Relaxed structures: Fe

In pure Fe, one Fe atom in 36 was replaced by Si or Ti. All runs used one cell of 36 atoms, in which the atoms and the lattice relaxed.

Si substituting for Fe in Fe (P63/mmc), 1 in 36, spin-polarized, relaxed in PBEsol (doubtful):
{"group": "P-6m2", "cell": {"a": 7.297, "c": 7.743}, "sites": [["Fe", "1b", 0, 0, 0.5], ["Fe", "1c", "1/3", "2/3", 0], ["Fe", "1d", "1/3", "2/3", 0.5], ["Fe", "1e", "2/3", "1/3", 0], ["Fe", "1f", "2/3", "1/3", 0.5], ["Fe", "6l", 0.3384, 0.0018, 0], ["Fe", "6m", 0.3344, 0.0006, 0.5], ["Fe", "6n", 0.11, 0.555, 0.2501], ["Fe", "6n", 0.112, 0.224, 0.2535], ["Fe", "6n", 0.4443, 0.2221, 0.2514], ["Si", "1a", 0, 0, 0]]}

Ti substituting for Fe in Fe (P63/mmc), 1 in 36, spin-polarized, relaxed in PBEsol (doubtful):
{"group": "P-6m2", "cell": {"a": 7.318, "c": 7.75}, "sites": [["Fe", "1b", 0, 0, 0.5], ["Fe", "1c", "1/3", "2/3", 0], ["Fe", "1d", "1/3", "2/3", 0.5], ["Fe", "1e", "2/3", "1/3", 0], ["Fe", "1f", "2/3", "1/3", 0.5], ["Fe", "6l", 0.3392, 0.0003, 0], ["Fe", "6m", 0.3365, 0.0023, 0.5], ["Fe", "6n", 0.1105, 0.5552, 0.2507], ["Fe", "6n", 0.1134, 0.2269, 0.2573], ["Fe", "6n", 0.4422, 0.2211, 0.2494], ["Ti", "1a", 0, 0, 0]]}
